Ni3Ga4B3O15 (P1)

The starting structure is that of Al4B6O15 (R3), with the B on one of its sites replaced by Ni, and Al replaced by Ga.

VASP relaxed the atoms and the lattice in PBE+U, with PBE PAW potentials (B, O, Ni_pv, Ga_d), a 520 eV cutoff, Gaussian smearing of 0.05 eV, U = 6.2 eV on Ni d and 4×4×4 k-points along the computed cell's own vectors. r2SCAN was run once at that geometry, with no U, from the same starting spins. The spins are collinear and spin–orbit coupling is left out, so no moment has an orbital part. An atom's moment is the part within a sphere round it, so the atoms' moments needn't add up to the cell's. In a test, such moments on V to Ni lay typically 0.2 to 0.4 μB from measured ordered moments. In a test, a search of spin orders like the one below ended with antiparallel spins for three in four known antiferromagnets, and with parallel ones for seven in eight ferromagnets.

Computing times, on virtual CPUs of a shared Intel Xeon server
Method | k-points | Work | Runs | Total CPU time
PBE+U (VASP) | 4×4×4 | 1 cell of 25 atoms, relaxed | 18 | 38 h
r2SCAN (VASP) | 4×4×4 | 1 cell of 25 atoms, fixed geometry | 1 | 4 h
A total includes any relaxation, mostly from another method's geometry, and further runs for band edges, spin states, other properties or references, whose cells and meshes can differ.

The atoms moved far, or the cell changed much in shape, as it relaxed. So its bonds may not be those of the starting structure. In a metal, r2SCAN tends to overstate moments. The PBE+U formation energy is against the pure elements, each relaxed by the same method but with no U on Ni. It includes the fitted corrections of Wang et al. (2021) that the Materials Project uses: −0.687 eV for each O and −2.541 eV for each Ni. In a test on known compounds, such values lay typically 0.05 eV per atom from measured enthalpies, and over 0.18 in one case of ten. It doesn't show whether the crystal is stable against other compounds.

The crystal is triclinic (P1). Its 25-atom cell in JSON:
{"lattice_angstrom": [[5.9113, 3.4089, 2.4356], [-5.8804, 3.4217, 2.3412], [0.0266, -6.874, 2.4501]], "species": ["B", "B", "B", "O", "O", "O", "O", "O", "O", "O", "O", "O", "O", "O", "O", "O", "O", "O", "Ni", "Ni", "Ni", "Ga", "Ga", "Ga", "Ga"], "fractional": [[0.7447, 0.8912, 0.496], [0.489, 0.7475, 0.8869], [0.8912, 0.4909, 0.7439], [0.4599, 0.9293, 0.8994], [0.7928, 0.3023, 0.5323], [0.3098, 0.5307, 0.79], [0.5331, 0.7957, 0.3133], [0.926, 0.9024, 0.467], [0.7058, 0.7786, 0.9784], [0.7692, 0.974, 0.7102], [0.1519, 0.9371, 0.2136], [0.9206, 0.1927, 0.1488], [0.206, 0.1537, 0.9332], [0.6501, 0.4311, 0.0984], [0.4326, 0.1243, 0.657], [0.1137, 0.6476, 0.4302], [0.9692, 0.704, 0.7633], [0.9115, 0.4641, 0.9274], [0.3867, 0.476, 0.0533], [0.0508, 0.3813, 0.4694], [0.4682, 0.0553, 0.3911], [0.1947, 0.9186, 0.6887], [0.6921, 0.191, 0.9102], [0.9303, 0.6914, 0.2038], [0.9816, 0.9708, 0.9758]]}

Spin moments in μB, in the same order of atoms:
PBE+U: −0.01 0.01 0.00 0.01 0.07 0.00 0.04 0.01 −0.28 0.17 0.15 −0.35 0.30 0.34 0.24 0.13 0.10 0.01 1.82 1.77 −1.74 −0.02 0.00 0.00 0.01
r2SCAN: 0.00 −0.01 0.00 0.01 0.04 0.19 0.02 0.00 0.04 0.11 −0.16 0.03 0.36 0.41 −0.18 0.08 −0.02 0.02 1.81 1.65 −1.71 −0.01 0.00 0.00 0.00

Property | Method and value
Net spin moment of the 25-atom cell | PBE+U gives 3.00 μB, r2SCAN gives 2.87 μB
Formation energy | PBE+U gives −1.885 eV/atom
Volume | PBE+U gives 11.69 Å³ per atom

In PBE+U the state given has antiparallel spins that don't cancel, and no gap or one of under 0.1 eV. Its spins started with sizes of 1 μB on Ni. The crystal was first relaxed from a start with parallel spins, and one other pattern of signs was then tried at that geometry. That lay 15 meV per atom of Ni below the first state, so it was relaxed in its turn and is the one given. The first had parallel spins, with a net moment of 6.75 μB for this cell. An order that wasn't tried may lie lower. The relaxation kept the symmetry of the atoms and their starting spins. Any distortions of under 0.02 Å were then averaged out. The crystal started in the space group R3 and ended in P1. That change may belong to this one state at 0 K, and need not be seen in a sample.